Relaxed structures from a DFT study of P on O's site in TiO2 (I41/amd)

They can include metastable forms and reference structures, such as a clean host or a free molecule. Learned potentials proposed many of the starting structures, and made any amorphous part.

A periodic cell (O47PTi24, charge -1), relaxed in r2SCAN:
72
Lattice="0 0 9.58 -7.5551 7.5551 0 -9.4438 -1.8888 4.79" pbc="T T T"
Ti -3.744 2.864 1.211
Ti -7.459 6.431 1.237
O -5.656 2.809 1.602
O -9.511 6.271 1.649
O -3.785 2.767 3.205
O -7.55 2.896 3.162
O -7.523 6.491 3.218
O -11.351 6.691 3.208
Ti -5.687 -0.934 3.574
Ti -9.44 2.83 3.566
Ti -5.666 2.832 3.582
Ti -9.457 6.588 3.551
O -1.83 0.958 3.931
O -5.713 0.95 4.001
O -9.304 0.994 3.993
O -13.193 4.727 3.973
O -9.466 4.749 3.998
O -5.598 4.707 3.997
O -9.47 2.94 5.535
O -5.662 -0.945 5.568
O -5.695 2.825 5.579
O -13.33 2.861 5.553
O -9.481 6.637 5.558
P -10.199 -0.943 5.806
Ti -1.848 0.965 5.939
Ti -5.615 0.936 5.978
Ti -9.349 1.128 6.035
Ti -13.191 4.73 5.971
Ti -5.652 4.696 5.98
Ti -9.439 4.791 5.975
O -7.519 0.931 6.402
O -3.776 0.972 6.37
O -11.391 1.315 6.447
O -11.334 4.737 6.393
O -7.552 4.75 6.372
O -15.083 4.752 6.395
O -1.903 0.931 7.876
O -5.633 0.904 7.978
O -9.416 1.045 8.009
O -13.211 4.728 7.961
O -9.441 4.726 7.974
O -5.653 4.667 7.953
Ti -7.528 0.932 8.39
Ti -3.75 0.946 8.383
Ti -11.325 0.964 8.36
Ti -15.102 4.727 8.403
Ti -11.34 4.724 8.39
Ti -7.552 4.721 8.358
O -7.567 -0.964 8.782
O -7.479 2.792 8.764
O -3.749 2.826 8.802
O -11.337 2.854 8.8
O -11.306 6.616 8.807
O -7.413 6.559 8.781
O -11.354 0.953 10.346
O -7.601 4.612 10.318
O -7.552 0.914 10.371
O -3.642 0.949 10.4
O -15.085 4.705 10.376
O -11.443 4.703 10.362
Ti -7.576 -0.972 10.803
Ti -11.333 2.837 10.771
Ti -7.537 2.774 10.768
Ti -11.321 6.592 10.796
O -9.444 -0.945 11.118
O -5.666 -0.926 11.18
O -13.223 2.801 11.182
O -9.451 2.814 11.163
O -7.558 -0.963 12.756
O -11.334 2.818 12.765
Ti -9.481 -0.942 13.235
Ti -13.226 2.831 13.166

A periodic cell (O47PTi24, charge +1), relaxed in r2SCAN:
72
Lattice="0 0 9.58 -7.5551 7.5551 0 -9.4438 -1.8888 4.79" pbc="T T T"
P -1.016 0.813 0.906
Ti -3.794 2.904 1.218
Ti -7.328 6.394 1.211
O -9.324 7.008 1.515
O -5.687 2.902 1.615
O -11.26 6.577 3.117
O -7.567 2.74 3.197
O -3.816 2.766 3.214
O -7.511 6.493 3.169
Ti -5.654 -0.949 3.58
Ti -9.441 2.717 3.62
Ti -5.69 2.822 3.601
Ti -9.399 6.581 3.632
O -1.863 0.976 3.94
O -5.654 0.923 3.991
O -13.155 4.729 3.976
O -9.409 4.692 3.951
O -5.621 4.705 3.997
O -9.433 0.806 4.183
O -13.34 2.876 5.546
O -9.45 6.62 5.517
O -5.627 -0.95 5.557
O -5.725 2.821 5.582
O -9.396 2.877 5.58
Ti -1.93 1.011 5.915
Ti -5.674 0.927 5.972
Ti -13.126 4.732 5.971
Ti -5.63 4.692 5.988
Ti -9.403 4.756 5.956
Ti -9.461 1.108 6.169
O -3.811 1 6.336
O -7.58 0.865 6.417
O -11.288 4.72 6.393
O -15.025 4.801 6.397
O -7.535 4.76 6.378
O -11.42 1.365 6.51
O -1.935 0.792 7.809
O -9.418 4.742 7.949
O -5.651 0.924 7.964
O -5.64 4.622 7.954
O -13.178 4.72 7.977
O -9.457 0.981 8.063
Ti -7.545 4.655 8.349
Ti -7.518 0.903 8.389
Ti -11.397 0.997 8.413
Ti -3.761 0.979 8.352
Ti -15.055 4.71 8.421
Ti -11.294 4.751 8.4
O -7.56 -0.969 8.787
O -7.517 2.789 8.777
O -3.698 2.84 8.79
O -7.343 6.53 8.783
O -11.344 6.637 8.798
O -11.338 2.893 8.852
O -7.72 4.628 10.349
O -7.515 0.909 10.37
O -11.383 0.977 10.389
O -3.771 1.005 10.375
O -15.09 4.708 10.376
O -11.173 4.778 10.411
Ti -7.591 -0.968 10.783
Ti -7.56 2.758 10.786
Ti -11.296 2.89 10.804
Ti -11.409 6.665 10.76
O -9.451 -0.926 11.136
O -5.65 -0.921 11.154
O -9.438 2.713 11.219
O -13.193 2.896 11.179
O -7.531 -0.977 12.744
O -11.309 2.799 12.799
Ti -9.472 -1.079 13.112
Ti -13.212 2.836 13.159

A periodic cell (O47PTi24, charge +3), relaxed in r2SCAN:
72
Lattice="0 0 9.58 -7.5551 7.5551 0 -9.4438 -1.8888 4.79" pbc="T T T"
P -1.302 0.951 0.881
Ti -3.929 2.848 1.171
Ti -7.351 6.402 1.272
O -9.389 7.125 1.521
O -5.704 2.897 1.591
O -3.731 2.89 3.107
O -11.279 6.55 3.106
O -7.553 2.767 3.204
O -7.551 6.54 3.173
Ti -5.695 -0.97 3.602
Ti -9.453 2.835 3.599
Ti -5.668 2.846 3.611
Ti -9.438 6.613 3.649
O -5.596 0.938 3.959
O -1.861 0.962 3.955
O -13.185 4.705 4.005
O -9.403 4.705 3.98
O -5.638 4.72 4.009
O -9.453 0.883 4.143
O -9.45 6.626 5.536
O -5.647 -0.961 5.553
O -13.095 2.809 5.595
O -5.715 2.829 5.568
O -9.489 2.889 5.62
Ti -5.622 0.923 5.926
Ti -1.93 0.983 5.932
Ti -13.115 4.711 5.981
Ti -5.651 4.701 6.002
Ti -9.397 4.785 6.013
Ti -9.271 1.142 6.076
O -11.279 0.446 6.308
O -3.812 0.978 6.316
O -7.53 0.834 6.381
O -15.033 4.718 6.39
O -7.537 4.748 6.42
O -11.286 4.774 6.407
O -1.97 0.852 7.793
O -5.681 0.946 7.939
O -9.457 1.051 7.98
O -13.194 4.729 7.987
O -5.656 4.73 8
O -9.41 4.775 7.978
Ti -3.814 0.949 8.341
Ti -7.518 0.915 8.415
Ti -15.05 4.723 8.43
Ti -7.537 4.704 8.397
Ti -11.3 4.755 8.391
Ti -11.34 0.974 8.465
O -7.596 -0.952 8.789
O -7.537 2.839 8.802
O -3.756 2.827 8.769
O -11.316 2.871 8.792
O -11.339 6.627 8.785
O -7.511 6.671 8.937
O -11.373 0.97 10.349
O -3.93 0.956 10.335
O -7.534 0.916 10.367
O -15.126 4.713 10.38
O -7.661 4.67 10.419
O -11.215 4.758 10.394
Ti -7.613 -0.983 10.803
Ti -7.609 2.746 10.798
Ti -11.337 2.897 10.784
Ti -11.482 6.634 10.758
O -5.7 -0.971 11.168
O -9.468 -0.899 11.179
O -9.451 2.763 11.21
O -13.21 2.865 11.183
O -7.565 -0.963 12.773
O -11.317 2.817 12.765
Ti -9.53 -0.945 13.13
Ti -13.201 2.825 13.169

A periodic cell (O47PTi24, atomic moments summing to 0.6 μB), relaxed in r2SCAN:
72
Lattice="0 0 9.58 -7.5551 7.5551 0 -9.4438 -1.8888 4.79" pbc="T T T"
Ti -3.758 2.865 1.204
Ti -7.45 6.364 1.271
O -5.657 2.782 1.598
O -9.475 6.395 1.622
O -3.787 2.778 3.203
O -7.55 2.884 3.158
O -7.521 6.457 3.228
O -11.338 6.672 3.193
Ti -5.664 -0.936 3.576
Ti -9.442 2.815 3.558
Ti -5.669 2.826 3.584
Ti -9.451 6.589 3.57
O -1.828 0.962 3.942
O -5.703 0.944 4
O -9.296 0.966 4.029
O -13.185 4.727 3.973
O -9.473 4.742 3.984
O -5.595 4.701 3.998
O -9.476 2.95 5.54
O -5.651 -0.947 5.562
O -5.715 2.818 5.583
O -13.326 2.861 5.561
O -9.48 6.644 5.556
P -10.193 -0.966 5.829
Ti -1.868 0.98 5.948
Ti -5.636 0.93 5.978
Ti -13.185 4.73 5.97
Ti -5.65 4.688 5.979
Ti -9.442 4.808 5.976
Ti -9.382 1.181 6.068
O -7.552 0.878 6.394
O -3.782 0.972 6.37
O -11.384 1.27 6.44
O -11.332 4.745 6.395
O -15.091 4.789 6.391
O -7.554 4.761 6.371
O -1.901 0.934 7.895
O -5.655 4.677 7.95
O -5.649 0.91 7.971
O -9.431 1.076 8.02
O -13.213 4.722 7.961
O -9.442 4.739 7.968
Ti -7.551 4.715 8.345
Ti -7.538 0.934 8.383
Ti -11.345 0.973 8.379
Ti -3.761 0.954 8.369
Ti -15.09 4.72 8.411
Ti -11.338 4.73 8.389
O -7.58 -0.966 8.781
O -7.478 2.796 8.753
O -3.777 2.829 8.798
O -11.352 2.863 8.807
O -11.338 6.623 8.801
O -7.402 6.566 8.806
O -7.625 4.593 10.316
O -7.566 0.908 10.361
O -11.357 0.956 10.357
O -3.578 0.958 10.386
O -15.075 4.706 10.376
O -11.389 4.72 10.375
Ti -7.552 -0.978 10.782
Ti -11.333 2.848 10.778
Ti -7.54 2.754 10.768
Ti -11.322 6.609 10.78
O -9.445 -0.95 11.137
O -5.659 -0.899 11.168
O -13.22 2.812 11.181
O -9.45 2.792 11.171
O -7.548 -0.971 12.751
O -11.333 2.801 12.77
Ti -9.448 -0.962 13.151
Ti -13.229 2.833 13.164

A periodic cell (O47PTi24, charge +2, atomic moments summing to 0.6 μB), relaxed in r2SCAN:
72
Lattice="0 0 9.58 -7.5551 7.5551 0 -9.4438 -1.8888 4.79" pbc="T T T"
P -1.176 0.786 0.96
Ti -3.795 2.925 1.216
Ti -7.337 6.376 1.169
O -9.328 6.912 1.483
O -5.683 2.814 1.607
O -7.537 6.519 3.142
O -11.258 6.587 3.113
O -7.574 2.715 3.195
O -3.811 2.779 3.214
Ti -5.626 -0.945 3.592
Ti -9.448 2.783 3.604
Ti -5.691 2.806 3.599
Ti -9.406 6.597 3.662
O -5.648 0.923 4.003
O -1.878 0.969 3.978
O -13.154 4.733 3.97
O -9.421 4.694 3.963
O -5.658 4.698 3.984
O -9.468 0.771 4.212
O -13.384 2.883 5.546
O -9.454 6.62 5.545
O -5.608 -0.948 5.559
O -5.72 2.815 5.585
O -9.37 2.886 5.591
Ti -5.699 0.93 5.982
Ti -1.927 1.013 5.956
Ti -13.141 4.733 5.97
Ti -5.635 4.687 5.978
Ti -9.413 4.769 5.99
Ti -9.496 1.141 6.118
O -7.598 0.841 6.395
O -3.798 0.989 6.366
O -11.299 4.699 6.397
O -15.049 4.845 6.381
O -7.541 4.755 6.381
O -11.424 1.407 6.498
O -1.907 0.849 7.903
O -5.651 4.632 7.945
O -9.478 0.93 8.028
O -5.675 0.94 7.966
O -13.197 4.693 7.968
O -9.426 4.774 7.964
Ti -3.785 0.992 8.335
Ti -7.541 4.635 8.338
Ti -7.559 0.894 8.362
Ti -11.397 1.006 8.415
Ti -15.076 4.698 8.403
Ti -11.317 4.755 8.396
O -7.555 -0.979 8.783
O -7.558 2.78 8.762
O -3.757 2.846 8.795
O -7.341 6.539 8.782
O -11.397 6.644 8.791
O -11.327 2.887 8.859
O -7.574 0.898 10.354
O -11.362 0.971 10.399
O -3.565 1.01 10.373
O -7.643 4.613 10.35
O -15.083 4.703 10.364
O -11.201 4.78 10.411
Ti -11.418 6.644 10.746
Ti -7.565 -0.978 10.755
Ti -7.556 2.727 10.785
Ti -11.308 2.88 10.806
O -5.649 -0.866 11.146
O -9.441 -0.963 11.158
O -9.442 2.759 11.225
O -13.198 2.888 11.176
O -7.52 -0.967 12.746
O -11.316 2.779 12.808
Ti -9.41 -1.073 13.083
Ti -13.226 2.84 13.156

A periodic cell (O47PTi24, charge +7), relaxed in r2SCAN:
72
Lattice="0 0 9.58 -7.5551 7.5551 0 -9.4438 -1.8888 4.79" pbc="T T T"
P -2.116 0.968 0.753
Ti -4.009 3.04 1.181
Ti -7.342 6.331 1.229
O -1.643 -0.324 1.427
O -5.732 2.866 1.582
O -11.227 6.565 3.036
O -3.696 2.898 3.057
O -7.553 6.481 3.144
O -7.542 2.736 3.207
Ti -5.565 -0.961 3.608
Ti -9.442 2.848 3.572
Ti -5.684 2.839 3.614
Ti -9.375 6.541 3.619
O -1.872 0.953 3.95
O -9.44 4.684 3.946
O -5.517 0.947 3.983
O -13.136 4.733 3.987
O -5.604 4.7 3.995
O -9.311 0.796 4.197
O -5.544 -0.925 5.545
O -9.398 6.614 5.505
O -5.624 2.815 5.582
O -13.12 2.886 5.597
O -9.484 2.904 5.61
Ti -1.896 0.96 5.762
Ti -5.638 0.954 5.915
Ti -9.252 1.205 6.015
Ti -5.637 4.709 5.994
Ti -13.118 4.782 5.996
Ti -9.377 4.79 6.034
O -11.131 0.39 6.21
O -7.501 0.83 6.356
O -7.519 4.673 6.402
O -15.033 4.785 6.384
O -11.266 4.771 6.409
O -3.647 0.947 6.502
O -9.471 1.027 7.928
O -5.726 0.945 7.967
O -13.183 4.749 7.983
O -5.645 4.753 7.99
O -9.383 4.88 7.974
Ti -3.982 0.97 8.313
Ti -11.275 4.756 8.344
Ti -7.621 0.905 8.402
Ti -11.348 1.046 8.43
Ti -7.501 4.649 8.363
Ti -15.037 4.675 8.386
O -7.624 -0.972 8.767
O -1.825 0.957 8.841
O -7.563 2.821 8.777
O -3.862 2.818 8.838
O -11.292 2.877 8.759
O -11.388 6.657 8.829
O -7.386 6.763 8.981
O -7.606 0.891 10.345
O -11.369 0.96 10.315
O -7.624 4.638 10.388
O -15.176 4.702 10.36
O -11.16 4.698 10.384
O -3.661 0.948 10.504
Ti -7.579 -1.017 10.696
Ti -11.537 6.428 10.741
Ti -7.633 2.716 10.784
Ti -11.339 2.836 10.796
O -5.711 -1.004 11.105
O -9.451 2.766 11.216
O -13.193 2.901 11.183
O -9.555 -0.944 11.258
O -7.456 -0.917 12.725
O -11.311 2.692 12.771
Ti -9.237 -0.95 13.053
Ti -13.193 2.865 13.143

A periodic cell (O47PTi24, charge +6, atomic moments summing to 0.7 μB), relaxed in r2SCAN:
72
Lattice="0 0 9.58 -7.5551 7.5551 0 -9.4438 -1.8888 4.79" pbc="T T T"
Ti -3.879 2.841 1.177
Ti -7.716 6.361 1.258
O -5.722 2.755 1.626
O -9.456 6.72 1.553
O -11.312 6.596 3.128
O -7.605 2.685 3.19
O -3.805 2.799 3.194
O -7.496 6.527 3.158
Ti -5.596 -1.013 3.582
Ti -5.692 2.689 3.59
Ti -9.493 2.932 3.562
Ti -9.481 6.667 3.58
O -1.807 0.967 3.94
O -5.672 0.876 3.995
O -5.705 4.585 4.024
O -13.188 4.697 3.968
O -9.418 4.734 3.957
O -9.508 0.736 4.184
O -9.542 6.654 5.526
O -5.471 -0.988 5.556
O -13.425 2.846 5.582
O -5.875 2.757 5.623
O -9.311 2.919 5.584
Ti -5.53 0.874 5.949
Ti -1.913 1.007 5.91
Ti -13.05 4.679 5.939
Ti -9.642 1.225 5.987
Ti -9.412 4.853 5.989
Ti -5.672 4.573 6.051
O -7.658 0.357 6.251
O -3.779 1.034 6.345
O -15.2 5.284 6.272
O -11.405 1.025 6.358
O -11.291 4.593 6.366
O -7.557 4.897 6.416
P -8.127 -0.955 6.925
O -1.938 0.904 7.91
O -9.403 0.991 7.89
O -5.753 1.007 7.883
O -13.283 4.629 7.884
O -5.704 4.743 7.983
O -9.457 4.875 7.971
Ti -7.572 4.862 8.345
O -7.644 -0.952 8.377
Ti -11.4 0.987 8.38
Ti -3.807 0.963 8.383
Ti -11.337 4.722 8.393
Ti -7.541 1.218 8.457
Ti -15.05 4.45 8.521
O -11.457 6.619 8.737
O -11.301 2.847 8.774
O -3.817 2.837 8.785
O -7.635 2.968 8.754
O -7.567 6.776 8.982
O -7.566 0.903 10.266
O -11.357 0.968 10.333
O -3.799 0.957 10.327
O -15.05 4.748 10.315
O -11.349 4.732 10.347
O -7.508 4.658 10.421
Ti -11.371 6.636 10.701
Ti -11.37 2.855 10.768
Ti -7.498 -0.978 10.876
Ti -7.603 2.77 10.875
O -9.454 -0.919 11.104
O -5.662 -0.904 11.14
O -13.257 2.789 11.174
O -9.475 2.847 11.19
O -7.549 -0.999 12.709
O -11.344 2.783 12.781
Ti -9.523 -0.939 12.96
Ti -13.242 2.809 13.168

A periodic cell (O47PTi24, charge +7), relaxed in r2SCAN:
72
Lattice="0 0 9.58 -7.5551 7.5551 0 -9.4438 -1.8888 4.79" pbc="T T T"
Ti -3.917 2.842 1.2
Ti -7.734 6.468 1.187
O -9.497 6.753 1.541
O -5.754 2.854 1.642
O -7.521 6.586 3.078
O -7.667 2.621 3.183
O -3.843 2.854 3.202
O -11.263 6.683 3.17
Ti -5.475 -0.931 3.541
Ti -9.501 3.141 3.494
Ti -5.775 2.799 3.58
Ti -9.38 6.773 3.598
O -7.615 -0.801 3.899
O -5.545 0.953 4.03
O -1.774 1.035 4.008
O -5.748 4.695 3.972
O -13.109 4.76 3.988
O -9.441 4.85 3.954
O -9.453 2.767 5.4
P -7.595 -0.841 5.474
O -9.339 -0.738 5.465
O -5.92 -0.899 5.596
O -5.77 2.847 5.614
O -13.378 2.86 5.595
O -9.355 6.675 5.57
Ti -13.102 4.629 5.944
Ti -1.84 1.05 5.957
Ti -5.472 1.081 5.962
Ti -5.665 4.724 6
Ti -9.418 4.814 5.985
O -15.228 5.262 6.105
O -7.596 0.575 6.199
Ti -9.652 1.127 6.191
O -11.333 4.796 6.329
O -11.432 0.94 6.385
O -3.702 0.911 6.372
O -7.58 4.694 6.376
O -5.708 1.007 7.897
O -13.316 4.704 7.865
O -9.493 4.682 7.926
O -9.43 1.144 7.969
O -1.897 1.167 8.013
O -5.699 4.827 7.957
Ti -7.567 4.645 8.314
Ti -7.531 1 8.432
Ti -3.834 1.015 8.418
Ti -11.492 1.054 8.413
Ti -15.111 4.638 8.439
Ti -11.364 4.766 8.365
O -7.581 -0.927 8.739
O -7.521 2.848 8.779
O -11.414 2.894 8.778
O -3.861 2.877 8.802
O -7.741 6.559 8.762
O -11.338 6.657 8.763
O -7.598 0.96 10.32
O -15.122 4.72 10.316
O -11.447 4.785 10.346
O -11.327 1 10.368
O -3.935 0.973 10.351
O -7.504 4.725 10.388
Ti -7.548 -0.936 10.574
Ti -11.371 6.64 10.707
Ti -7.62 2.823 10.798
Ti -11.372 2.895 10.767
O -9.483 3.017 11.12
O -13.25 2.839 11.185
O -9.319 -0.935 11.279
O -5.796 -0.917 11.288
O -11.325 2.732 12.76
Ti -9.615 -1.178 13.095
Ti -13.244 2.855 13.141

A periodic cell (O47PTi24, charge +5), relaxed in r2SCAN:
72
Lattice="0 0 9.58 -7.5551 7.5551 0 -9.4438 -1.8888 4.79" pbc="T T T"
P -1.429 0.964 0.674
Ti -3.961 2.897 1.154
Ti -7.376 6.407 1.163
O -1.874 -0.369 1.371
O -5.729 2.938 1.588
O -3.72 2.916 3.079
O -11.249 6.547 3.06
O -7.602 6.575 3.076
O -7.542 2.758 3.19
Ti -5.553 -0.963 3.61
Ti -9.45 2.831 3.553
Ti -5.679 2.847 3.593
Ti -9.411 6.563 3.63
O -5.521 0.947 3.976
O -1.914 0.961 3.972
O -13.182 4.728 3.999
O -9.411 4.7 3.962
O -5.672 4.722 3.982
O -9.335 0.901 4.056
O -9.398 6.619 5.517
O -5.546 -0.929 5.553
O -13.104 2.84 5.58
O -5.598 2.826 5.566
O -9.53 2.866 5.601
Ti -1.919 0.983 5.805
Ti -5.575 0.945 5.934
Ti -9.265 1.126 5.954
Ti -13.128 4.72 5.98
Ti -5.641 4.71 5.979
Ti -9.406 4.763 6
O -11.337 0.404 6.158
O -7.51 0.866 6.31
O -15.064 4.783 6.347
O -7.543 4.654 6.385
O -11.289 4.771 6.392
O -3.644 0.952 6.52
O -9.5 0.974 7.865
O -5.745 0.955 7.928
O -13.221 4.711 7.969
O -5.654 4.729 7.96
O -9.408 4.848 7.957
Ti -7.526 4.68 8.337
Ti -7.614 0.928 8.375
Ti -11.364 1.036 8.437
Ti -3.979 0.986 8.442
Ti -15.075 4.697 8.364
Ti -11.296 4.774 8.357
O -7.616 -0.957 8.773
O -1.9 0.946 8.772
O -7.588 2.822 8.774
O -11.293 2.88 8.758
O -3.853 2.858 8.768
O -11.423 6.632 8.763
O -7.402 6.66 8.851
O -7.6 0.908 10.337
O -11.355 0.984 10.321
O -15.225 4.72 10.343
O -4.064 0.962 10.379
O -7.656 4.681 10.382
O -11.169 4.765 10.362
Ti -7.567 -0.999 10.717
Ti -11.505 6.612 10.705
Ti -7.612 2.746 10.776
Ti -11.341 2.917 10.77
O -5.72 -1.052 11.138
O -9.449 2.802 11.195
O -13.205 2.942 11.155
O -9.563 -0.93 11.295
O -11.32 2.77 12.746
O -7.461 -0.909 12.763
Ti -9.225 -0.944 13.1
Ti -13.203 2.855 13.148

A periodic cell (O47PTi24, charge +5), relaxed in r2SCAN:
72
Lattice="0 0 9.58 -7.5551 7.5551 0 -9.4438 -1.8888 4.79" pbc="T T T"
Ti -3.844 2.753 1.182
Ti -7.498 6.435 1.201
O -9.397 6.76 1.544
O -5.707 2.845 1.614
O -7.509 6.645 3.143
O -7.592 2.639 3.193
O -3.801 2.839 3.184
O -11.269 6.562 3.159
Ti -5.515 -1.021 3.522
Ti -5.696 2.768 3.561
Ti -9.476 2.888 3.552
Ti -9.347 6.637 3.56
O -7.59 -0.798 3.836
O -5.514 0.871 4.038
O -1.866 0.955 3.987
O -5.731 4.64 4.012
O -13.157 4.707 4.046
O -9.379 4.721 3.957
O -9.639 0.821 4.16
P -7.676 -0.783 5.429
O -9.35 6.641 5.532
O -13.083 2.737 5.573
O -5.74 2.813 5.607
O -9.554 2.926 5.601
O -6.098 -1.033 5.717
Ti -1.927 0.967 5.922
Ti -5.549 1.054 5.947
O -7.654 0.715 6.042
Ti -9.662 1.208 5.993
Ti -13.131 4.511 6.011
Ti -5.684 4.717 6.021
Ti -9.437 4.841 5.997
O -3.782 0.819 6.344
O -11.392 0.756 6.399
O -15.057 4.442 6.38
O -7.565 4.716 6.413
O -11.329 4.882 6.382
O -1.985 0.93 7.943
O -9.421 0.97 7.906
O -5.764 0.967 7.87
O -13.197 4.598 7.988
O -9.447 4.771 7.967
O -5.68 4.788 7.996
Ti -15.052 4.554 8.342
Ti -3.898 0.912 8.39
Ti -11.399 0.958 8.392
Ti -7.613 0.992 8.426
Ti -11.316 4.719 8.393
Ti -7.571 4.718 8.357
O -7.496 -0.986 8.712
O -11.282 2.821 8.78
O -3.853 2.793 8.77
O -7.559 2.85 8.763
O -11.389 6.599 8.793
O -7.609 6.699 8.881
O -7.604 0.917 10.303
O -15.134 4.675 10.342
O -11.353 0.927 10.372
O -3.934 0.898 10.352
O -11.332 4.724 10.381
O -7.624 4.676 10.387
Ti -7.534 -1.025 10.538
Ti -11.24 6.59 10.749
Ti -11.357 2.837 10.766
Ti -7.59 2.781 10.792
O -9.361 -0.943 11.231
O -13.239 2.799 11.178
O -9.459 2.826 11.191
O -5.789 -0.992 11.284
O -11.342 2.796 12.749
Ti -9.635 -0.957 13.03
Ti -13.22 2.787 13.143

A periodic cell (O47PTi24, charge +6, atomic moments summing to 0.7 μB), relaxed in r2SCAN:
72
Lattice="0 0 9.58 -7.5551 7.5551 0 -9.4438 -1.8888 4.79" pbc="T T T"
P -2.104 0.959 0.722
Ti -4.005 3.037 1.17
Ti -7.349 6.432 1.18
O -9.271 7.189 1.396
O -5.731 2.842 1.56
O -11.241 6.561 3.028
O -3.702 2.91 3.052
O -7.564 6.521 3.113
O -7.544 2.794 3.183
Ti -5.566 -0.948 3.597
Ti -9.462 2.802 3.565
Ti -5.704 2.862 3.593
Ti -9.386 6.527 3.622
O -1.864 0.953 3.948
O -5.536 0.961 3.968
O -13.16 4.74 3.975
O -9.433 4.69 3.95
O -5.621 4.725 3.975
O -9.326 0.898 4.061
O -5.508 -0.912 5.532
O -9.418 6.603 5.506
O -5.633 2.829 5.562
O -13.161 2.894 5.584
O -9.509 2.85 5.588
Ti -1.872 0.948 5.766
Ti -5.636 0.968 5.9
Ti -9.254 1.089 5.96
Ti -9.391 4.734 5.991
Ti -5.659 4.727 5.977
Ti -13.131 4.79 5.979
O -11.188 0.404 6.185
O -7.494 0.81 6.331
O -7.539 4.677 6.38
O -11.281 4.755 6.39
O -15.042 4.854 6.361
O -3.646 0.965 6.492
O -9.479 1.014 7.893
O -5.737 0.967 7.953
O -13.201 4.746 7.964
O -5.656 4.734 7.959
O -9.407 4.843 7.957
Ti -3.99 0.982 8.298
Ti -11.29 4.757 8.325
Ti -7.637 0.943 8.397
Ti -11.35 1.039 8.423
Ti -15.062 4.71 8.374
Ti -7.533 4.706 8.357
O -11.3 2.875 8.746
O -7.625 -0.949 8.78
O -1.855 0.955 8.799
O -7.573 2.833 8.774
O -3.862 2.832 8.818
O -11.41 6.657 8.802
O -7.409 6.665 8.873
O -7.651 0.915 10.344
O -11.369 0.963 10.308
O -15.193 4.724 10.35
O -11.201 4.708 10.366
O -7.616 4.686 10.38
O -3.666 0.953 10.468
Ti -7.615 -0.983 10.711
Ti -11.546 6.445 10.721
Ti -11.348 2.839 10.78
Ti -7.644 2.768 10.76
O -5.727 -0.96 11.096
O -9.463 2.804 11.191
O -13.209 2.91 11.162
O -9.571 -0.941 11.303
O -7.455 -0.918 12.75
O -11.331 2.727 12.75
Ti -9.225 -0.949 13.149
Ti -13.219 2.872 13.125
